Relaxed structures: ZnAs2

The amount of Tl in ZnAs2 was varied, by putting it in place of one Zn atom (site 2 of 2) in cells of 48 and 24 atoms. In each cell the atoms and the lattice relaxed.

ZnAs2 (P21/c), relaxed in r2SCAN+D3(BJ):
{"group": "P2_1/c", "cell": {"a": 9.207, "b": 7.645, "c": 7.973, "beta": 102.5}, "sites": [["As", "4e", 0.0665, 0.7427, 0.8929], ["As", "4e", 0.2373, 0.5131, 0.4326], ["As", "4e", 0.2445, 0.5069, 0.9366], ["As", "4e", 0.3858, 0.5763, 0.719], ["Zn", "4e", 0.0821, 0.2496, 0.3941], ["Zn", "4e", 0.3888, 0.6, 0.2235]]}

Tl substituting for Zn (site 2 of 2) in ZnAs2 (P21/c), 6.25% Tl, relaxed in r2SCAN:
48
Lattice="7.5696 -0.0315 7.888 -1.7604 7.7088 7.9149 -1.7127 -7.7147 7.9312" pbc="T T T"
As -0.052 -1.886 3.107
Zn 0.017 1.862 3.123
As 1.508 -0.069 3.464
Zn 2.377 -0.784 5.695
As 4.37 0.562 6.171
As -0.935 -1.938 7.036
Zn -0.809 1.94 7.047
Zn -0.81 -5.848 7.093
As -0.943 5.744 7.066
As 0.59 -3.806 7.255
As 0.593 -0.073 7.296
As 0.61 3.921 7.433
As 5.226 0.058 8.433
As 1.384 -0.347 9.631
Tl 1.579 -3.044 9.697
Zn 1.487 4.618 9.672
Zn 3.515 0.798 10.098
As 3.506 3.275 10.112
As 3.695 -4.597 10.162
As -1.822 -1.861 11.05
Zn -1.694 1.931 11.057
As -0.286 3.952 11.311
As -0.275 -0.042 11.447
As -0.385 -3.774 11.469
As 4.302 0.035 12.343
As 4.405 -4.001 12.44
As 4.349 3.732 12.387
Zn 5.757 -1.936 12.664
As 5.857 1.858 12.698
As 0.597 4.429 13.558
As 0.593 -3.278 13.665
Zn 0.626 -0.783 13.668
Zn 2.593 3.048 14.046
Zn 2.606 -4.657 14.071
As 2.638 0.551 14.086
As -1.127 -0.109 15.308
As 3.491 -3.954 16.316
As 3.525 0.043 16.337
As 3.512 3.733 16.296
Zn 4.923 -1.979 16.65
Zn 4.893 5.753 16.647
As 5.039 -5.784 16.675
As 5.058 1.906 16.657
As -0.291 -0.601 17.576
Zn 1.776 0.618 18.022
As 2.582 0.017 20.303
Zn 4.012 -1.958 20.639
As 4.152 1.831 20.642

Tl substituting for Zn (site 2 of 2) in ZnAs2 (P21/c), 6.25% Tl, relaxed in PBEsol:
48
Lattice="7.5233 -0.0289 7.8556 -1.7539 7.6715 7.8889 -1.7105 -7.6772 7.9041" pbc="T T T"
As -0.063 -1.879 3.094
Zn 0.013 1.849 3.112
As 1.5 -0.065 3.459
Zn 2.362 -0.78 5.677
As 4.338 0.569 6.146
As -0.947 -1.924 7.009
Zn -0.805 1.929 7.026
As -0.95 5.718 7.04
Zn -0.814 -5.825 7.069
As 0.575 -3.795 7.226
As 0.594 -0.068 7.272
As 0.604 3.897 7.415
As 5.189 0.056 8.409
As 1.387 -0.361 9.601
Zn 1.474 4.596 9.637
Tl 1.55 -3.051 9.659
As 3.671 -4.577 10.125
Zn 3.495 0.8 10.062
As 3.477 3.259 10.075
As -1.833 -1.851 11.009
Zn -1.691 1.924 11.018
As -0.283 3.926 11.264
As -0.396 -3.765 11.428
As -0.277 -0.038 11.408
As 4.268 0.033 12.288
As 4.367 -3.97 12.408
As 4.313 3.722 12.353
Zn 5.715 -1.922 12.614
As 5.826 1.85 12.654
As 0.594 4.414 13.511
As 0.587 -3.254 13.62
Zn 0.616 -0.778 13.616
Zn 2.58 -4.634 14.019
As 2.61 0.557 14.035
Zn 2.571 3.033 13.997
As -1.124 -0.103 15.248
As 3.457 -3.924 16.245
As 3.483 3.727 16.223
As 3.492 0.043 16.287
As 5.007 -5.75 16.615
Zn 4.883 -1.966 16.587
As 5.03 1.903 16.597
Zn 4.856 5.731 16.586
As -0.294 -0.604 17.516
Zn 1.755 0.623 17.957
As 2.552 0.016 20.219
Zn 3.974 -1.944 20.564
As 4.127 1.825 20.568

Tl substituting for Zn (site 2 of 2) in ZnAs2 (P21/c), 6.25% Tl, relaxed in r2SCAN+D3(BJ):
48
Lattice="7.5213 -0.0257 7.8411 -1.7472 7.6555 7.8716 -1.7066 -7.6581 7.8832" pbc="T T T"
As -0.055 -1.875 3.087
Zn 0.017 1.849 3.104
As 1.5 -0.064 3.447
Zn 2.366 -0.78 5.662
As 4.338 0.562 6.133
As -0.933 -1.926 6.995
Zn -0.801 1.925 7.009
As -0.937 5.704 7.026
Zn -0.806 -5.806 7.054
As 0.589 -3.785 7.217
As 0.593 -0.071 7.253
As 0.61 3.888 7.399
As 5.187 0.059 8.385
Tl 1.566 -3.019 9.641
As 1.38 -0.34 9.576
Zn 1.481 4.59 9.618
Zn 3.491 0.799 10.04
As 3.669 -4.552 10.1
As 3.483 3.261 10.055
As -1.817 -1.85 10.984
Zn -1.685 1.921 10.993
As -0.277 3.918 11.241
As -0.38 -3.754 11.399
As -0.273 -0.038 11.382
As 4.271 0.036 12.269
As 4.315 3.718 12.322
As 4.367 -3.957 12.375
Zn 5.718 -1.916 12.589
As 5.822 1.852 12.625
As 0.597 4.398 13.479
As 0.589 -3.253 13.587
Zn 0.625 -0.777 13.589
Zn 2.582 -4.62 13.987
As 2.616 0.552 14.006
Zn 2.574 3.029 13.965
As -1.117 -0.102 15.216
As 3.459 -3.912 16.211
As 3.495 0.047 16.246
As 3.486 3.722 16.19
Zn 4.886 -1.958 16.55
Zn 4.86 5.722 16.549
As 5.003 -5.733 16.575
As 5.026 1.902 16.56
As -0.288 -0.591 17.474
Zn 1.757 0.627 17.916
As 2.56 0.022 20.18
Zn 3.982 -1.936 20.518
As 4.125 1.829 20.525

Tl substituting for Zn (site 2 of 2) in ZnAs2 (P21/c), 6.25% Tl, relaxed in HSE06:
48
Lattice="7.5863 -0.0189 7.9243 -1.759 7.7603 7.9588 -1.7295 -7.7627 7.9678" pbc="T T T"
As -0.042 -1.899 3.122
Zn 0.019 1.869 3.132
As 1.514 -0.084 3.464
Zn 2.385 -0.777 5.727
As 4.395 0.586 6.199
Zn -0.823 -5.877 7.127
As -0.931 -1.952 7.079
Zn -0.809 1.957 7.094
As -0.928 5.784 7.106
As 0.595 -3.813 7.288
As 0.591 -0.092 7.371
As 0.619 3.963 7.462
As 5.245 0.086 8.453
Tl 1.543 -3.103 9.74
As 1.39 -0.408 9.681
Zn 1.493 4.649 9.724
Zn 3.522 0.794 10.149
As 3.692 -4.599 10.208
As 3.528 3.293 10.171
As -1.82 -1.875 11.103
Zn -1.697 1.941 11.107
As -0.288 3.99 11.382
As -0.391 -3.785 11.533
As -0.266 -0.063 11.471
As 4.313 0.066 12.426
As 4.366 3.76 12.433
As 4.406 -4.013 12.481
Zn 5.773 -1.93 12.727
As 5.866 1.886 12.76
As 0.583 4.474 13.623
As 0.571 -3.283 13.729
Zn 0.629 -0.774 13.734
Zn 2.599 -4.671 14.137
Zn 2.596 3.085 14.112
As 2.654 0.578 14.161
As -1.141 -0.118 15.398
As 3.476 -3.978 16.413
As 3.528 0.078 16.406
As 3.506 3.768 16.388
As 5.024 -5.803 16.749
Zn 4.918 -1.979 16.73
As 5.047 1.942 16.737
Zn 4.909 5.804 16.73
As -0.312 -0.606 17.658
Zn 1.761 0.641 18.107
As 2.58 0.054 20.412
Zn 4.015 -1.947 20.737
As 4.144 1.869 20.739

Tl substituting for Zn (site 2 of 2) in ZnAs2 (P21/c), 12.5% Tl, relaxed in r2SCAN:
24
Lattice="-0.0448 7.7242 -0.011 -1.7618 -0.0011 8.0286 9.3186 -0.0539 -0.0626" pbc="T T T"
As 7.009 3.721 0.418
As 6.998 0.021 0.481
As 8.546 1.881 0.8
Zn 8.399 5.735 0.78
As 3.026 7.396 1.707
Tl 3.289 4.708 1.778
Zn 5.268 0.65 2.184
As 5.419 3.142 2.226
Zn -0.03 1.874 3.181
As -0.139 5.852 3.161
As 1.32 3.941 3.547
As 1.4 7.673 3.595
As 6.025 0.011 4.483
As 6.072 3.71 4.545
As 7.582 1.837 4.831
Zn 7.429 5.763 4.797
As 2.289 4.424 5.75
Zn 2.328 6.917 5.777
As 4.37 0.535 6.241
Zn 4.31 3.031 6.205
Zn -0.86 1.872 7.136
As -0.99 5.783 7.115
As 0.531 3.913 7.371
As 0.555 7.638 7.351

Tl substituting for Zn (site 2 of 2) in ZnAs2 (P21/c), 12.5% Tl, relaxed in PBEsol:
24
Lattice="-0.0428 7.6891 -0.0108 -1.7568 -0.0013 8.0021 9.2574 -0.0517 -0.0701" pbc="T T T"
As 6.961 3.716 0.399
As 6.948 0.02 0.481
As 8.499 1.879 0.792
Zn 8.344 5.714 0.771
As 3.013 7.348 1.702
Tl 3.262 4.672 1.768
Zn 5.235 0.648 2.172
As 5.386 3.121 2.216
As -0.154 5.825 3.146
Zn -0.034 1.864 3.168
As 1.309 3.916 3.528
As 1.393 7.641 3.585
As 5.979 0.013 4.453
As 6.02 3.705 4.536
As 7.539 1.835 4.811
Zn 7.373 5.743 4.773
As 2.279 4.411 5.73
Zn 2.315 6.882 5.754
As 4.332 0.544 6.215
Zn 4.275 3.019 6.182
Zn -0.858 1.86 7.115
As -1.001 5.76 7.088
As 0.519 3.889 7.348
As 0.557 7.606 7.323

Tl substituting for Zn (site 2 of 2) in ZnAs2 (P21/c), 12.5% Tl, relaxed in r2SCAN+D3(BJ):
24
Lattice="-0.0468 7.6697 -0.0108 -1.7516 -0.0004 7.9747 9.2586 -0.0563 -0.0635" pbc="T T T"
As 6.967 3.695 0.411
As 6.95 0.007 0.483
As 8.495 1.859 0.797
Zn 8.35 5.693 0.776
As 2.981 7.372 1.689
Tl 3.286 4.712 1.769
Zn 5.224 0.635 2.164
As 5.374 3.115 2.202
As -0.139 5.806 3.143
Zn -0.028 1.863 3.166
As 1.325 3.907 3.513
As 1.385 7.624 3.598
As 5.985 0.006 4.445
As 6.013 3.69 4.51
As 7.527 1.833 4.796
Zn 7.373 5.716 4.758
As 2.277 4.38 5.717
Zn 2.325 6.849 5.743
As 4.342 0.524 6.2
Zn 4.276 3 6.167
Zn -0.855 1.861 7.086
As -0.99 5.74 7.062
As 0.528 3.88 7.337
As 0.553 7.589 7.273

Tl substituting for Zn (site 2 of 2) in ZnAs2 (P21/c), 12.5% Tl, relaxed in HSE06:
24
Lattice="-0.0325 7.7636 -0.0059 -1.7681 0.0014 8.0526 9.3777 -0.039 -0.0571" pbc="T T T"
As 7.057 3.748 0.431
As 7.042 0.048 0.469
As 8.58 1.904 0.8
Zn 8.463 5.778 0.786
As 3.059 7.38 1.722
Tl 3.297 4.694 1.788
Zn 5.284 0.676 2.194
As 5.468 3.193 2.244
Zn -0.026 1.884 3.186
As -0.112 5.881 3.174
As 1.338 3.975 3.568
As 1.427 7.698 3.587
As 6.071 0.046 4.518
As 6.124 3.746 4.561
Zn 7.498 5.816 4.824
As 7.625 1.871 4.852
As 2.296 4.458 5.77
Zn 2.362 6.966 5.8
Zn 4.342 3.066 6.226
As 4.416 0.554 6.263
As -0.961 5.823 7.145
Zn -0.852 1.886 7.165
As 0.549 3.954 7.396
As 0.579 7.667 7.405
